Computed properties of KRbLaYTe3S (Pm)

This crystal was built from Rb2LaYTe4 (P2/m) by replacing 50% of the Rb by K in an ordered pattern, then replacing 25% of the Te by S in an ordered pattern.

Method
Structure relaxed by r2SCAN in our DFT code. Also run on that structure: G0W0@r2SCAN (VASP). Relaxed separately: PBEsol (our DFT code).

Computing times, on virtual CPUs of a shared AMD EPYC server
Method | k-points | One run
r2SCAN (our DFT code) | 4×6×3 | 85 s on 1 CPU
PBEsol (our DFT code) | 4×6×3 | 52 s on 1 CPU
r2SCAN+rVV10 (our DFT code) | 4×6×3 | 71 s on 1 CPU
HISS (our DFT code) | 2×4×2 | 2.2 min on 1 CPU
HSE06 (our DFT code) | 2×4×2 | 2 min on 1 CPU
G0W0@r2SCAN (VASP) | 2×4×2 | not given
evGW@r2SCAN (VASP) | 2×4×2 | not given
One run is the wall time to compute the 8-atom cell from scratch, at fixed geometry with those k-points, plus any analysis of its bands, orbitals and charges, which differs between methods. Semilocal runs correct the energies, forces and stresses of HISS (our DFT code) and HSE06 (our DFT code) for a coarse k-mesh, and a single run's time leaves them out.

The G0W0@r2SCAN gap is rough, as its basis and k-mesh aren't fully converged. Spin-orbit coupling is left out of the properties listed below, though the crystal holds Te. The formation energy's elemental references include the S8 molecule.

Structure
{"space_group": "Pm (No. 6)", "abc_angstrom": [7.823, 4.502, 8.748], "angles": [90, 109.74, 90], "sites": [["K", "1a", 0.9887, 0, 0.0171], ["Rb", "1b", 0.4756, 0.5, 0.9796], ["Y", "1a", 0.4966, 0, 0.5092], ["S", "1a", 0.2522, 0, 0.6739], ["Te", "1a", 0.7506, 0, 0.2955], ["Te", "1b", 0.2706, 0.5, 0.2882], ["Te", "1b", 0.744, 0.5, 0.7212], ["La", "1b", 0.0218, 0.5, 0.5153]]}

Properties
Method | Band gap (eV) | Formation energy (eV/atom) | Volume per atom (Å³) | Mean static permittivity
r2SCAN | 1.90 | −1.816 | 36.25 | 11.8
G0W0@r2SCAN | 2.64 | n/a | n/a | n/a
PBEsol | 1.41 | −1.527 | 34.76 | 12.9

In r2SCAN the gap is direct; the valence edge is mainly Te p. evGW@r2SCAN tends to overestimate gaps. The self-consistent evGW@r2SCAN in the program VASP gives a band gap of 3.04 eV.

Stability
At 0 K, r2SCAN finds no imaginary vibration at the zone centre. Its r2SCAN energy of mixing from KRbLaYTe4 and KRbLaYS4 in the P2/m structure is +13 meV/atom.